Crystal record: AgCuZnPbSe4 (I-4)

AgCuZnPbSe4 was modelled from AgCuZnSnSe4 (I-4) by replacing Sn by Pb.

We optimised the atoms and lattice with plane-wave r2SCAN in our DFT code, keeping the symmetry. For comparison we relaxed it with PBEsol (our DFT code) and the machine-learned potential PET-OMat-S.

Computing times, on virtual CPUs of a shared AMD EPYC server
Method | k-points | One run
r2SCAN (our DFT code) | 9×9×9 | 2.6 min on 2 CPUs
PBEsol (our DFT code) | 9×9×9 | 3.9 min on 1 CPU
LAK (VASP) | 9×9×9 | not given
TASK (VASP) | 9×9×9 | not given
HSE06 (our DFT code) | 9×9×9 | 3.1 min on 16 CPUs
HSE12 (our DFT code) | 9×9×9 | 2 min on 16 CPUs
PET-OMat-S | n/a | under 1 s on 1 CPU
One run is the wall time to compute the 8-atom cell from scratch, at fixed geometry with those k-points, plus any analysis of its bands, orbitals and charges, which differs between methods.

The density of states is a broadened average over interpolated bands, and can be 20% or more from the value at the Fermi level itself.

data_AgCuZnPbSe4
_symmetry_space_group_name_H-M 'I-4'
_symmetry_Int_Tables_number 82
_cell_length_a 5.91
_cell_length_b 5.91
_cell_length_c 11.662
_cell_angle_alpha 90
_cell_angle_beta 90
_cell_angle_gamma 90
loop_
_atom_site_label
_atom_site_fract_x
_atom_site_fract_y
_atom_site_fract_z
Cu1 0.5 0 0.25
Zn1 0 0 0.5
Se1 0.2861 0.2384 0.1228
Ag1 0 0 0
Pb1 0 0.5 0.25

At 0 K, r2SCAN finds no imaginary vibration at the zone centre.

Formation energy (eV/atom): r2SCAN gives −0.383, PBEsol gives −0.261, PET-OMat-S gives −0.308
Volume per atom (Å³): r2SCAN gives 25.46, PBEsol gives 24.82, PET-OMat-S gives 26.26
Bulk modulus (GPa): PET-OMat-S gives 48
Density of states at E_F (states/eV per atom): r2SCAN gives 0.25, PBEsol gives 0.31
Shear modulus (GPa): PET-OMat-S gives 15
Debye temperature from elasticity (K): PET-OMat-S gives 175
Highest phonon at Γ (cm⁻¹): r2SCAN gives 203, PBEsol gives 208, PET-OMat-S gives 192

It has no band gap in r2SCAN.